Relaxed structures: AgI

In AgI, every I atom was replaced by Cl or Br. Each began in the structure of AgI, and the atoms and the lattice relaxed within its symmetry.

AgI (P63mc), relaxed in PW91 (Quantum ESPRESSO):
{"group": "P6_3mc", "cell": {"a": 4.683, "c": 7.625}, "sites": [["Ag", "2b", "1/3", "2/3", 0.0014], ["I", "2b", "1/3", "2/3", 0.3785]]}

AgI (P63mc), relaxed in PBE (SIESTA):
{"group": "P6_3mc", "cell": {"a": 4.742, "c": 7.75}, "sites": [["Ag", "2b", "1/3", "2/3", 0.0025], ["I", "2b", "1/3", "2/3", 0.3774]]}

AgCl (P63mc), relaxed in PBE (SIESTA):
{"group": "P6_3mc", "cell": {"a": 4.339, "c": 7.003}, "sites": [["Ag", "2b", "1/3", "2/3", 0.0006], ["Cl", "2b", "1/3", "2/3", 0.3793]]}

AgBr (P63mc), relaxed in PW91 (Quantum ESPRESSO):
{"group": "P6_3mc", "cell": {"a": 4.468, "c": 7.227}, "sites": [["Ag", "2b", "1/3", "2/3", 0.0005], ["Br", "2b", "1/3", "2/3", 0.3794]]}

AgBr (P63mc), relaxed in PBE (SIESTA):
{"group": "P6_3mc", "cell": {"a": 4.511, "c": 7.328}, "sites": [["Ag", "2b", "1/3", "2/3", 0.0016], ["Br", "2b", "1/3", "2/3", 0.3783]]}
